Relaxed structures: C5FeSe5

Biaxial strain was applied to C5FeSe5 in the (100) plane. Positive strain is tensile. The atoms and the rest of the lattice relaxed, so that the only stress is the imposed one.

C5FeSe5 (C2/c), -1% biaxial strain in the (100) plane, relaxed in r2SCAN+rVV10:
{"group": "C2/c", "cell": {"a": 13.653, "b": 7.605, "c": 11.242, "beta": 113.16}, "sites": [["C", "4e", 0, 0.0657, 0.75], ["C", "8f", 0.0759, 0.2867, 0.3902], ["C", "8f", 0.0995, 0.1483, 0.1846], ["Fe", "4e", 0, 0.1668, 0.25], ["Se", "4e", 0, 0.2871, 0.75], ["Se", "8f", 0.1428, 0.3958, 0.5295], ["Se", "8f", 0.1864, 0.1158, 0.1145]]}

C5FeSe5 (C2/c), -1% biaxial strain in the (100) plane, relaxed in rVV10:
{"group": "C2/c", "cell": {"a": 13.606, "b": 7.587, "c": 11.171, "beta": 112.72}, "sites": [["C", "4e", 0, 0.0691, 0.75], ["C", "8f", 0.0771, 0.2881, 0.3931], ["C", "8f", 0.1016, 0.1495, 0.1831], ["Fe", "4e", 0, 0.1674, 0.25], ["Se", "4e", 0, 0.2937, 0.75], ["Se", "8f", 0.1446, 0.3965, 0.5354], ["Se", "8f", 0.1903, 0.1171, 0.1117]]}

C5FeSe5 (C2/c), +1% biaxial strain in the (100) plane, relaxed in r2SCAN+rVV10:
{"group": "C2/c", "cell": {"a": 13.485, "b": 7.759, "c": 11.467, "beta": 114.74}, "sites": [["C", "4e", 0, 0.0622, 0.75], ["C", "8f", 0.0768, 0.2868, 0.3889], ["C", "8f", 0.0995, 0.1465, 0.1857], ["Fe", "4e", 0, 0.166, 0.25], ["Se", "4e", 0, 0.2795, 0.75], ["Se", "8f", 0.1425, 0.3981, 0.5265], ["Se", "8f", 0.1845, 0.1135, 0.1146]]}

C5FeSe5 (C2/c), +1% biaxial strain in the (100) plane, relaxed in rVV10:
{"group": "C2/c", "cell": {"a": 13.401, "b": 7.74, "c": 11.393, "beta": 114.28}, "sites": [["C", "4e", 0, 0.0657, 0.75], ["C", "8f", 0.078, 0.2882, 0.3918], ["C", "8f", 0.1019, 0.1478, 0.1842], ["Fe", "4e", 0, 0.1664, 0.25], ["Se", "4e", 0, 0.2862, 0.75], ["Se", "8f", 0.1439, 0.3992, 0.5324], ["Se", "8f", 0.1888, 0.1155, 0.1116]]}

C5FeSe5 (C2/c), +2% biaxial strain in the (100) plane, relaxed in r2SCAN+rVV10:
{"group": "C2/c", "cell": {"a": 13.426, "b": 7.836, "c": 11.582, "beta": 115.55}, "sites": [["C", "4e", 0, 0.0604, 0.75], ["C", "8f", 0.0773, 0.2872, 0.388], ["C", "8f", 0.0994, 0.1456, 0.1865], ["Fe", "4e", 0, 0.1657, 0.25], ["Se", "4e", 0, 0.2757, 0.75], ["Se", "8f", 0.1426, 0.3997, 0.5246], ["Se", "8f", 0.1835, 0.1121, 0.1153]]}

C5FeSe5 (C2/c), +2% biaxial strain in the (100) plane, relaxed in rVV10:
{"group": "C2/c", "cell": {"a": 13.322, "b": 7.817, "c": 11.507, "beta": 115.04}, "sites": [["C", "4e", 0, 0.0638, 0.75], ["C", "8f", 0.0784, 0.2886, 0.391], ["C", "8f", 0.1021, 0.1473, 0.185], ["Fe", "4e", 0, 0.1662, 0.25], ["Se", "4e", 0, 0.2822, 0.75], ["Se", "8f", 0.1436, 0.4008, 0.5305], ["Se", "8f", 0.1882, 0.1149, 0.1123]]}

C5FeSe5 (C2/c), +2% biaxial strain in the (100) plane, other dimensions held, relaxed in r2SCAN+rVV10:
{"group": "C2/c", "cell": {"a": 13.606, "b": 7.836, "c": 11.583, "beta": 114.43}, "sites": [["C", "4e", 0, 0.0619, 0.75], ["C", "8f", 0.0756, 0.2843, 0.3869], ["C", "8f", 0.0997, 0.1463, 0.1875], ["Fe", "4e", 0, 0.1642, 0.25], ["Se", "4e", 0, 0.2771, 0.75], ["Se", "8f", 0.1406, 0.3958, 0.522], ["Se", "8f", 0.1856, 0.1165, 0.1188]]}

C5FeSe5 (C2/c), +2% biaxial strain in the (100) plane, other dimensions held, relaxed in rVV10:
{"group": "C2/c", "cell": {"a": 13.533, "b": 7.817, "c": 11.51, "beta": 113.95}, "sites": [["C", "4e", 0, 0.0678, 0.75], ["C", "8f", 0.0766, 0.2835, 0.3897], ["C", "8f", 0.1023, 0.1467, 0.1864], ["Fe", "4e", 0, 0.1622, 0.25], ["Se", "4e", 0, 0.2861, 0.75], ["Se", "8f", 0.1415, 0.3963, 0.5271], ["Se", "8f", 0.1907, 0.1201, 0.1166]]}
